Relaxed structures: HfZr2O6

In HfZr2O6, every O atom was replaced by S or Se. Each began in the structure of HfZr2O6, and the atoms and the lattice relaxed within its symmetry.

HfZr2O6 (P-3m1), unstable to distortion according to a learned potential, relaxed in LDA (VASP):
{"group": "P-3m1", "cell": {"a": 3.548, "c": 8.691}, "sites": [["Hf", "1a", 0, 0, 0], ["O", "2c", 0, 0, 0.2473], ["O", "2d", "1/3", "2/3", 0.0812], ["O", "2d", "1/3", "2/3", 0.5839], ["Zr", "2d", "1/3", "2/3", 0.3319]]}

HfZr2S6 (P-3m1), relaxed in LDA (VASP):
{"group": "P-3m1", "cell": {"a": 4.662, "c": 8.602}, "sites": [["Hf", "1a", 0, 0, 0], ["S", "2c", 0, 0, 0.2898], ["S", "2d", "1/3", "2/3", 0.0373], ["S", "2d", "1/3", "2/3", 0.6259], ["Zr", "2d", "1/3", "2/3", 0.3326]]}

HfZr2Se6 (P-3m1), unstable to distortion according to a learned potential, relaxed in LDA (VASP):
{"group": "P-3m1", "cell": {"a": 4.3, "c": 12.448}, "sites": [["Hf", "1a", 0, 0, 0], ["Se", "2c", 0, 0, 0.2375], ["Se", "2d", "1/3", "2/3", 0.0916], ["Se", "2d", "1/3", "2/3", 0.5722], ["Zr", "2d", "1/3", "2/3", 0.3328]]}
